Relaxed structures: Y3CuGeSe7

In Y3CuGeSe7, one Cu atom in 4 was replaced by Mn or Pb. All runs used one cell of 48 atoms, in which the atoms and the lattice relaxed.

Y3CuGeSe7 (P63), relaxed in r2SCAN (our DFT code):
{"group": "P6_3", "cell": {"a": 10.268, "c": 6.177}, "sites": [["Cu", "2a", 0, 0, 0.0676], ["Ge", "2b", "1/3", "2/3", 0.4131], ["Se", "2b", "1/3", "2/3", 0.7926], ["Se", "6c", 0.0939, 0.5214, 0.2506], ["Se", "6c", 0.1062, 0.8447, 0.5468], ["Y", "6c", 0.1404, 0.7831, 0.9962]]}

Y3CuGeSe7 (P63), relaxed in PBEsol (our DFT code):
{"group": "P6_3", "cell": {"a": 10.204, "c": 5.962}, "sites": [["Cu", "2a", 0, 0, 0.0448], ["Ge", "2b", "1/3", "2/3", 0.4229], ["Se", "2b", "1/3", "2/3", 0.8139], ["Se", "6c", 0.0914, 0.5157, 0.2552], ["Se", "6c", 0.1001, 0.8378, 0.5302], ["Y", "6c", 0.1329, 0.7776, 0.0054]]}

Y3CuGeSe7 (P63), relaxed in SG4 (VASP):
{"group": "P6_3", "cell": {"a": 10.19, "c": 5.932}, "sites": [["Cu", "2a", 0, 0, 0.4557], ["Ge", "2b", "1/3", "2/3", 0.5769], ["Se", "2b", "1/3", "2/3", 0.1842], ["Se", "6c", 0.0905, 0.5748, 0.7439], ["Se", "6c", 0.1008, 0.2634, 0.472], ["Y", "6c", 0.1336, 0.3555, 0.9938]]}

Y3CuGeSe7 (P63), relaxed in r2SCAN+rVV10 (our DFT code):
{"group": "P6_3", "cell": {"a": 10.247, "c": 6.086}, "sites": [["Cu", "2a", 0, 0, 0.441], ["Ge", "2b", "1/3", "2/3", 0.5838], ["Se", "2b", "1/3", "2/3", 0.2009], ["Se", "6c", 0.0931, 0.5731, 0.7466], ["Se", "6c", 0.1042, 0.2618, 0.4599], ["Y", "6c", 0.1382, 0.3569, 0.0002]]}

Mn substituting for Cu in Y3CuGeSe7 (P63), 1 in 4, spin-polarized, relaxed in r2SCAN (our DFT code):
{"group": "P3", "cell": {"a": 10.158, "c": 12.765}, "sites": [["Cu", "1a", 0, 0, 0.4659], ["Cu", "1a", 0, 0, 0.7095], ["Cu", "1a", 0, 0, 0.9272], ["Ge", "1b", "1/3", "2/3", 0.2975], ["Ge", "1b", "1/3", "2/3", 0.7983], ["Ge", "1c", "2/3", "1/3", 0.0465], ["Ge", "1c", "2/3", "1/3", 0.5497], ["Mn", "1a", 0, 0, 0.1332], ["Se", "1b", "1/3", "2/3", 0.11], ["Se", "1b", "1/3", "2/3", 0.6109], ["Se", "1c", "2/3", "1/3", 0.3612], ["Se", "1c", "2/3", "1/3", 0.8531], ["Se", "3d", 0.0906, 0.5667, 0.879], ["Se", "3d", 0.0917, 0.5669, 0.3789], ["Se", "3d", 0.1124, 0.2561, 0.2192], ["Se", "3d", 0.1145, 0.2638, 0.7239], ["Se", "3d", 0.2609, 0.1479, 0.9725], ["Se", "3d", 0.2634, 0.1498, 0.4741], ["Se", "3d", 0.5227, 0.0884, 0.1318], ["Se", "3d", 0.5241, 0.0884, 0.6278], ["Y", "3d", 0.1496, 0.3605, 0.5103], ["Y", "3d", 0.1517, 0.3658, 0.0084], ["Y", "3d", 0.3624, 0.2098, 0.7564], ["Y", "3d", 0.3676, 0.214, 0.2608]]}

Mn substituting for Cu in Y3CuGeSe7 (P63), 1 in 4, spin-polarized, relaxed in PBEsol (our DFT code):
{"group": "P3", "cell": {"a": 10.138, "c": 12.143}, "sites": [["Cu", "1a", 0, 0, 0.4824], ["Cu", "1a", 0, 0, 0.7203], ["Cu", "1a", 0, 0, 0.9437], ["Ge", "1b", "1/3", "2/3", 0.2912], ["Ge", "1b", "1/3", "2/3", 0.7923], ["Ge", "1c", "2/3", "1/3", 0.0408], ["Ge", "1c", "2/3", "1/3", 0.5434], ["Mn", "1a", 0, 0, 0.1568], ["Se", "1b", "1/3", "2/3", 0.0969], ["Se", "1b", "1/3", "2/3", 0.5978], ["Se", "1c", "2/3", "1/3", 0.3484], ["Se", "1c", "2/3", "1/3", 0.8448], ["Se", "3d", 0.0884, 0.5726, 0.8755], ["Se", "3d", 0.0895, 0.5726, 0.3757], ["Se", "3d", 0.1044, 0.2599, 0.2303], ["Se", "3d", 0.1049, 0.2642, 0.7337], ["Se", "3d", 0.2623, 0.1584, 0.9829], ["Se", "3d", 0.2638, 0.1592, 0.4841], ["Se", "3d", 0.5151, 0.0878, 0.1266], ["Se", "3d", 0.5161, 0.0873, 0.6255], ["Y", "3d", 0.1383, 0.3579, 0.5038], ["Y", "3d", 0.1389, 0.3602, 0.0018], ["Y", "3d", 0.3584, 0.2194, 0.7504], ["Y", "3d", 0.3627, 0.2223, 0.254]]}

Mn substituting for Cu in Y3CuGeSe7 (P63), 1 in 4, spin-polarized, relaxed in r2SCAN+rVV10 (our DFT code):
{"group": "P3", "cell": {"a": 10.124, "c": 12.613}, "sites": [["Cu", "1a", 0, 0, 0.4691], ["Cu", "1a", 0, 0, 0.7101], ["Cu", "1a", 0, 0, 0.927], ["Ge", "1b", "1/3", "2/3", 0.2965], ["Ge", "1b", "1/3", "2/3", 0.7974], ["Ge", "1c", "2/3", "1/3", 0.0452], ["Ge", "1c", "2/3", "1/3", 0.5488], ["Mn", "1a", 0, 0, 0.1348], ["Se", "1b", "1/3", "2/3", 0.1079], ["Se", "1b", "1/3", "2/3", 0.6088], ["Se", "1c", "2/3", "1/3", 0.3589], ["Se", "1c", "2/3", "1/3", 0.8517], ["Se", "3d", 0.0894, 0.5666, 0.878], ["Se", "3d", 0.0905, 0.5665, 0.3779], ["Se", "3d", 0.1116, 0.257, 0.2219], ["Se", "3d", 0.1136, 0.2644, 0.7261], ["Se", "3d", 0.2613, 0.1494, 0.9748], ["Se", "3d", 0.2642, 0.1513, 0.4766], ["Se", "3d", 0.5219, 0.0873, 0.1303], ["Se", "3d", 0.523, 0.0871, 0.6272], ["Y", "3d", 0.1487, 0.3605, 0.5094], ["Y", "3d", 0.1504, 0.3652, 0.0075], ["Y", "3d", 0.362, 0.2108, 0.7554], ["Y", "3d", 0.3671, 0.2145, 0.2599]]}

Mn substituting for Cu in Y3CuGeSe7 (P63), 1 in 4, spin-polarized, relaxed in HSE06 (our DFT code):
{"group": "P3", "cell": {"a": 10.143, "c": 12.748}, "sites": [["Cu", "1a", 0, 0, 0.4596], ["Cu", "1a", 0, 0, 0.7016], ["Cu", "1a", 0, 0, 0.9189], ["Ge", "1b", "1/3", "2/3", 0.2984], ["Ge", "1b", "1/3", "2/3", 0.7997], ["Ge", "1c", "2/3", "1/3", 0.0459], ["Ge", "1c", "2/3", "1/3", 0.5496], ["Mn", "1a", 0, 0, 0.1289], ["Se", "1b", "1/3", "2/3", 0.1122], ["Se", "1b", "1/3", "2/3", 0.6135], ["Se", "1c", "2/3", "1/3", 0.3637], ["Se", "1c", "2/3", "1/3", 0.846], ["Se", "3d", 0.0915, 0.569, 0.8799], ["Se", "3d", 0.0937, 0.5698, 0.3805], ["Se", "3d", 0.1122, 0.2563, 0.2202], ["Se", "3d", 0.1142, 0.2653, 0.7242], ["Se", "3d", 0.2616, 0.1496, 0.9733], ["Se", "3d", 0.2651, 0.152, 0.4746], ["Se", "3d", 0.5202, 0.0874, 0.1356], ["Se", "3d", 0.5228, 0.0885, 0.6253], ["Y", "3d", 0.1473, 0.3598, 0.5107], ["Y", "3d", 0.1491, 0.3657, 0.0106], ["Y", "3d", 0.3628, 0.2106, 0.7556], ["Y", "3d", 0.3677, 0.2157, 0.2607]]}

Pb substituting for Cu in Y3CuGeSe7 (P63), 1 in 4, relaxed in r2SCAN (our DFT code):
{"group": "P3", "cell": {"a": 10.195, "c": 12.882}, "sites": [["Cu", "1a", 0, 0, 0.4687], ["Cu", "1a", 0, 0, 0.7041], ["Cu", "1a", 0, 0, 0.9107], ["Ge", "1b", "1/3", "2/3", 0.2968], ["Ge", "1b", "1/3", "2/3", 0.7968], ["Ge", "1c", "2/3", "1/3", 0.0476], ["Ge", "1c", "2/3", "1/3", 0.5542], ["Pb", "1a", 0, 0, 0.13], ["Se", "1b", "1/3", "2/3", 0.1025], ["Se", "1b", "1/3", "2/3", 0.6097], ["Se", "1c", "2/3", "1/3", 0.3673], ["Se", "1c", "2/3", "1/3", 0.861], ["Se", "3d", 0.0885, 0.5641, 0.3834], ["Se", "3d", 0.09, 0.5662, 0.8767], ["Se", "3d", 0.1152, 0.2638, 0.7192], ["Se", "3d", 0.1228, 0.28, 0.2288], ["Se", "3d", 0.263, 0.1477, 0.4759], ["Se", "3d", 0.2632, 0.1469, 0.9639], ["Se", "3d", 0.5225, 0.0939, 0.1316], ["Se", "3d", 0.526, 0.0907, 0.6304], ["Y", "3d", 0.1534, 0.3622, 0.5076], ["Y", "3d", 0.1557, 0.3709, 0.0062], ["Y", "3d", 0.3598, 0.2079, 0.7549], ["Y", "3d", 0.3713, 0.2217, 0.2688]]}

Pb substituting for Cu in Y3CuGeSe7 (P63), 1 in 4, relaxed in PBEsol (our DFT code):
{"group": "P3", "cell": {"a": 10.127, "c": 12.411}, "sites": [["Cu", "1a", 0, 0, 0.4802], ["Cu", "1a", 0, 0, 0.7084], ["Cu", "1a", 0, 0, 0.9178], ["Ge", "1b", "1/3", "2/3", 0.2933], ["Ge", "1b", "1/3", "2/3", 0.7941], ["Ge", "1c", "2/3", "1/3", 0.0422], ["Ge", "1c", "2/3", "1/3", 0.5493], ["Pb", "1a", 0, 0, 0.1398], ["Se", "1b", "1/3", "2/3", 0.098], ["Se", "1b", "1/3", "2/3", 0.6019], ["Se", "1c", "2/3", "1/3", 0.3564], ["Se", "1c", "2/3", "1/3", 0.8485], ["Se", "3d", 0.0873, 0.5681, 0.3809], ["Se", "3d", 0.0876, 0.5696, 0.8762], ["Se", "3d", 0.1098, 0.2653, 0.7268], ["Se", "3d", 0.1188, 0.2847, 0.2373], ["Se", "3d", 0.2646, 0.1554, 0.4826], ["Se", "3d", 0.2657, 0.1546, 0.9706], ["Se", "3d", 0.5174, 0.0895, 0.1295], ["Se", "3d", 0.5185, 0.0863, 0.6275], ["Y", "3d", 0.1444, 0.3596, 0.5049], ["Y", "3d", 0.1468, 0.3664, 0.0038], ["Y", "3d", 0.3588, 0.2142, 0.7503], ["Y", "3d", 0.3698, 0.2242, 0.2636]]}

Pb substituting for Cu in Y3CuGeSe7 (P63), 1 in 4, relaxed in SG4 (VASP):
{"group": "P3", "cell": {"a": 10.128, "c": 12.267}, "sites": [["Cu", "1a", 0, 0, 0.4804], ["Cu", "1a", 0, 0, 0.707], ["Cu", "1a", 0, 0, 0.9172], ["Ge", "1b", "1/3", "2/3", 0.2916], ["Ge", "1b", "1/3", "2/3", 0.7926], ["Ge", "1c", "2/3", "1/3", 0.0428], ["Ge", "1c", "2/3", "1/3", 0.5489], ["Pb", "1a", 0, 0, 0.1423], ["Se", "1b", "1/3", "2/3", 0.0933], ["Se", "1b", "1/3", "2/3", 0.5985], ["Se", "1c", "2/3", "1/3", 0.3553], ["Se", "1c", "2/3", "1/3", 0.8491], ["Se", "3d", 0.0853, 0.5678, 0.3804], ["Se", "3d", 0.0859, 0.569, 0.8743], ["Se", "3d", 0.1084, 0.2659, 0.7302], ["Se", "3d", 0.1177, 0.2864, 0.2398], ["Se", "3d", 0.2654, 0.1566, 0.4858], ["Se", "3d", 0.2664, 0.1561, 0.9741], ["Se", "3d", 0.5171, 0.0898, 0.1286], ["Se", "3d", 0.5179, 0.0867, 0.6272], ["Y", "3d", 0.144, 0.3599, 0.5034], ["Y", "3d", 0.1465, 0.3661, 0.001], ["Y", "3d", 0.3579, 0.2157, 0.7499], ["Y", "3d", 0.3684, 0.2247, 0.263]]}

Pb substituting for Cu in Y3CuGeSe7 (P63), 1 in 4, relaxed in r2SCAN+rVV10 (our DFT code):
{"group": "P3", "cell": {"a": 10.152, "c": 12.745}, "sites": [["Cu", "1a", 0, 0, 0.4712], ["Cu", "1a", 0, 0, 0.7042], ["Cu", "1a", 0, 0, 0.9109], ["Ge", "1b", "1/3", "2/3", 0.296], ["Ge", "1b", "1/3", "2/3", 0.7961], ["Ge", "1c", "2/3", "1/3", 0.0466], ["Ge", "1c", "2/3", "1/3", 0.5531], ["Pb", "1a", 0, 0, 0.1317], ["Se", "1b", "1/3", "2/3", 0.1014], ["Se", "1b", "1/3", "2/3", 0.608], ["Se", "1c", "2/3", "1/3", 0.3652], ["Se", "1c", "2/3", "1/3", 0.8588], ["Se", "3d", 0.0872, 0.5635, 0.3823], ["Se", "3d", 0.0885, 0.5653, 0.876], ["Se", "3d", 0.1148, 0.2647, 0.7214], ["Se", "3d", 0.1219, 0.2808, 0.2314], ["Se", "3d", 0.2639, 0.149, 0.4781], ["Se", "3d", 0.2643, 0.1483, 0.9658], ["Se", "3d", 0.5227, 0.0923, 0.1305], ["Se", "3d", 0.525, 0.0892, 0.6293], ["Y", "3d", 0.1528, 0.3622, 0.507], ["Y", "3d", 0.1551, 0.3701, 0.0056], ["Y", "3d", 0.3599, 0.2086, 0.754], ["Y", "3d", 0.3706, 0.2204, 0.2679]]}

Pb substituting for Cu in Y3CuGeSe7 (P63), 1 in 4, relaxed in HSE06 (our DFT code):
{"group": "P3", "cell": {"a": 10.181, "c": 12.823}, "sites": [["Cu", "1a", 0, 0, 0.4629], ["Cu", "1a", 0, 0, 0.6964], ["Cu", "1a", 0, 0, 0.9049], ["Ge", "1b", "1/3", "2/3", 0.296], ["Ge", "1b", "1/3", "2/3", 0.7971], ["Ge", "1c", "2/3", "1/3", 0.0481], ["Ge", "1c", "2/3", "1/3", 0.5541], ["Pb", "1a", 0, 0, 0.1292], ["Se", "1b", "1/3", "2/3", 0.0979], ["Se", "1b", "1/3", "2/3", 0.6118], ["Se", "1c", "2/3", "1/3", 0.3675], ["Se", "1c", "2/3", "1/3", 0.8616], ["Se", "3d", 0.0882, 0.5653, 0.3856], ["Se", "3d", 0.0901, 0.5673, 0.8749], ["Se", "3d", 0.1147, 0.265, 0.7205], ["Se", "3d", 0.1218, 0.2805, 0.2294], ["Se", "3d", 0.2641, 0.1488, 0.9651], ["Se", "3d", 0.2649, 0.1493, 0.4776], ["Se", "3d", 0.5208, 0.0945, 0.132], ["Se", "3d", 0.5255, 0.0916, 0.6312], ["Y", "3d", 0.1521, 0.3622, 0.508], ["Y", "3d", 0.1548, 0.3709, 0.0055], ["Y", "3d", 0.3595, 0.2089, 0.7551], ["Y", "3d", 0.371, 0.2242, 0.2698]]}
